Relaxed structures: Si5C3Ge2

One point defect at a time was put into Si5C3Ge2: C vacancy (site 3 of 3); Ge-on-Si antisite (site 1 of 5). The perfect cell has 30 atoms. Its lattice was held, and the atoms relaxed.

Si5C3Ge2 (Cm), relaxed in r2SCAN (VASP):
{"group": "Cm", "cell": {"a": 5.788, "b": 3.342, "c": 14.534, "beta": 97.63}, "sites": [["C", "2a", 0.0998, 0.5, 0.7998], ["C", "2a", 0.2948, 0.5, 0.3844], ["C", "2a", 0.4045, 0, 0.2136], ["Ge", "2a", 0.0007, 0, 0.0016], ["Ge", "2a", 0.1958, 0, 0.5872], ["Si", "2a", 0.056, 0.5, 0.6678], ["Si", "2a", 0.1409, 0, 0.4227], ["Si", "2a", 0.2508, 0.5, 0.2527], ["Si", "2a", 0.361, 0, 0.0826], ["Si", "2a", 0.4458, 0.5, 0.8376]]}

Si5C3Ge2 (Cm), relaxed in PBE (VASP):
{"group": "Cm", "cell": {"a": 5.658, "b": 3.267, "c": 15.066, "beta": 97.19}, "sites": [["C", "2a", 0.095, 0.5, 0.785], ["C", "2a", 0.2059, 0, 0.6177], ["C", "2a", 0.4002, 0, 0.1995], ["Ge", "2a", 0.0002, 0, 0.0011], ["Ge", "2a", 0.3055, 0.5, 0.417], ["Si", "2a", 0.0547, 0, 0.1632], ["Si", "2a", 0.1373, 0.5, 0.9125], ["Si", "2a", 0.2488, 0, 0.7463], ["Si", "2a", 0.3599, 0.5, 0.5797], ["Si", "2a", 0.4425, 0, 0.3279]]}

A neutral C vacancy (site 3 of 3) in Si5C3Ge2 (Cm), 30-atom cell, relaxed in r2SCAN (VASP):
29
Lattice="0 5.788 0 5.0126 2.894 0 -1.6709 -0.9647 -14.4059" pbc="T T T"
Ge -0.573 1.598 -14.245
Si 1.616 1.082 -13.319
Si 0.075 3.753 -13.319
Si 3.426 3.907 -11.797
C 1.722 1.004 -11.415
C 0.06 3.883 -11.415
Si 1.596 2.851 -10.862
Si 0.198 5.736 -10.849
Si 3.396 5.986 -10.849
C 1.702 2.912 -8.934
C 0.078 5.796 -8.925
C 3.387 5.851 -8.925
Si 0.034 1.949 -8.398
Si 3.387 1.969 -8.385
Si 1.728 4.843 -8.385
Ge -0.039 1.907 -6.023
Ge 3.332 1.946 -6.005
Ge 1.68 4.806 -6.005
Si 1.645 0.962 -4.843
Si -0.015 3.838 -4.843
Si 3.321 3.847 -4.772
C 1.617 0.94 -2.967
C -0.049 3.824 -2.967
C 3.299 3.834 -2.893
Si -0.035 5.737 -2.371
Si 3.28 5.784 -2.371
Si 1.602 2.854 -2.297
Ge 0.08 0.208 -0.005
Ge 3.562 5.753 -0.005

A neutral C vacancy (site 3 of 3) in Si5C3Ge2 (Cm), 30-atom cell, relaxed in PBE (VASP):
29
Lattice="0 5.6579 0 4.8999 2.829 0 -1.6333 -0.943 -14.9471" pbc="T T T"
Si 1.633 0.947 -13.702
Si 0.003 3.77 -13.702
Si 3.267 3.772 -12.295
C 1.633 0.943 -11.799
C 0 3.772 -11.799
Si 1.526 2.767 -11.221
Si 0.108 5.595 -11.222
Si 3.266 5.782 -11.222
C 1.615 2.818 -9.27
C 0.021 5.646 -9.271
C 3.267 5.682 -9.271
Si -0.008 1.881 -8.733
Si 3.268 1.897 -8.73
Si 1.643 4.71 -8.73
Ge -0.011 1.88 -6.296
Ge 3.265 1.899 -6.287
Ge 1.644 4.707 -6.287
Si 1.629 0.944 -4.961
Si -0.002 3.768 -4.961
Si 3.27 3.774 -4.935
C 1.629 0.945 -3.06
C -0.001 3.767 -3.06
C 3.271 3.774 -3.041
Si 1.639 2.832 -2.464
Si 0.003 5.646 -2.462
Si 3.258 5.666 -2.462
Ge 0.003 0.336 -0.01
Ge 1.335 2.657 -0.009
Ge 3.559 5.492 -0.01

A neutral Ge-on-Si antisite (site 1 of 5) in Si5C3Ge2 (Cm), 30-atom cell, relaxed in r2SCAN (VASP):
30
Lattice="0 5.788 0 5.0126 2.894 0 -1.6709 -0.9647 -14.4059" pbc="T T T"
Ge -0.003 1.93 -14.395
Ge 3.341 7.714 -14.395
Ge 1.675 4.826 -14.303
Si 1.667 0.995 -13.204
Si -0.019 3.848 -13.206
Si 3.366 3.841 -13.204
C 1.67 0.97 -11.319
C -0.005 3.856 -11.319
C 3.346 3.855 -11.319
Si 1.67 2.896 -10.76
Si 0.001 5.787 -10.76
Si 3.339 5.787 -10.763
C 1.67 2.895 -8.864
C 0.001 5.787 -8.864
C 3.34 5.787 -8.869
Si -0.003 1.93 -8.32
Si 1.672 4.824 -8.32
Si 3.341 7.715 -8.32
Ge -0.008 1.933 -5.956
Ge 1.678 4.828 -5.956
Ge 3.341 7.709 -5.956
Si 1.661 0.97 -4.799
Si 3.342 3.847 -4.799
Si 0.01 3.865 -4.8
C 1.604 1.005 -2.909
C 3.343 3.781 -2.909
C 0.069 3.899 -2.91
Si 0.001 0 -2.353
Si 1.672 2.895 -2.353
Ge 3.343 5.789 -2.296

A neutral Ge-on-Si antisite (site 1 of 5) in Si5C3Ge2 (Cm), 30-atom cell, relaxed in PBE (VASP):
30
Lattice="0 5.6579 0 4.8999 2.829 0 -1.6333 -0.943 -14.9471" pbc="T T T"
Ge 1.629 4.713 -14.844
Si 1.632 0.989 -13.624
Si -0.046 3.745 -13.623
Si 3.306 3.748 -13.624
C 1.633 0.95 -11.721
C -0.006 3.769 -11.721
C 3.273 3.768 -11.721
Si 1.633 2.832 -11.147
Si 0.002 5.657 -11.147
Si 3.264 5.656 -11.148
C 1.633 2.83 -9.227
C 0.001 5.657 -9.227
C 3.265 5.657 -9.228
Si -0.001 1.886 -8.665
Si 1.633 4.715 -8.663
Si 3.267 7.543 -8.665
Ge -0.01 1.892 -6.244
Ge 1.643 4.72 -6.242
Ge 3.267 7.533 -6.244
Si 1.622 0.951 -4.924
Si 0.012 3.779 -4.923
Si 3.267 3.758 -4.924
C 1.578 0.978 -3.022
C 3.269 3.707 -3.022
C 0.061 3.807 -3.021
Si 0.002 0.002 -2.471
Si 1.636 2.83 -2.471
Ge 3.269 5.659 -2.357
Ge -0.002 0 -0.042
Ge 1.632 2.827 -0.042
